Crystal record: TiNbRu2Co2 (Imm2)

The starting structure is that of NbCo2 (Fd-3m), with 1/2 of the Nb replaced by Ti and 1/2 of the Co replaced by Ru in one ordered arrangement.

The geometry is from r2SCAN (our DFT code, 500 eV cutoff) under symmetry constraints. Values from the hybrid HSE06 (our DFT code), PBEsol (our DFT code) and the machine-learned potential MACE-MPA-0 follow a separate relaxation.

Computing times, on virtual CPUs of a shared AMD EPYC server
Method | k-points | One run
r2SCAN (our DFT code) | 11×11×11 | 2.7 min on 1 CPU
r2SCAN (VASP) | 11×11×11 | not given
PBEsol (our DFT code) | 11×11×11 | 88 s on 1 CPU
r2SCAN+rVV10 (our DFT code) | 11×11×11 | 1.8 min on 1 CPU
MS-PBEl (VASP) | 11×11×11 | not given
HSE06 (our DFT code) | 9×9×9 | 76 s on 8 CPUs
HSE12s (our DFT code) | 9×9×9 | 97 s on 8 CPUs
MACE-MPA-0 | n/a | under 1 s on 1 CPU
One run is the wall time to compute the 6-atom cell from scratch, at fixed geometry with those k-points, plus any analysis of its bands, orbitals and charges, which differs between methods.

A machine-learned potential finds that this structure, once disturbed, distorts and gains at least 13 meV per atom. The properties listed below are for a state with no moment on Co. HSE06 tends to make a metal's bands too wide and its moments too large, so a GGA is often nearer to measurement. The density of states is a broadened average over interpolated bands, and can be 20% or more from the value at the Fermi level itself. The k-mesh alone can make changes of about 3% in the density of states, so its trend here is hardly resolved.

{"space_group": "Imm2 (No. 44)", "abc_angstrom": [4.773, 4.979, 6.923], "angles": [90, 90, 90], "sites": [["Ti", "2b", 0, 0.5, 0.2424], ["Co", "4c", 0.2512, 0, 0.3796], ["Nb", "2a", 0, 0, 0.9982], ["Ru", "4d", 0, 0.2501, 0.6251]]}

Method | Formation energy (eV/atom) | Volume per atom (Å³) | Density of states at E_F (states/eV per atom) | Highest phonon at Γ (cm⁻¹)
r2SCAN | −0.111 | 13.71 | 1.17 | n/a
HSE06 | 0.100 | 13.51 | 0.85 | n/a
PBEsol | −0.194 | 13.51 | 1.22 | 354
MACE-MPA-0 | −0.189 | 14.04 | n/a | 323

It has no band gap in r2SCAN, and the states at the Fermi level are mainly Co d and Ru d. It has none in HSE06 or HSE12s either.

At 0 K, PBEsol finds it unstable, with imaginary vibration at the zone centre (down to 106i cm⁻¹).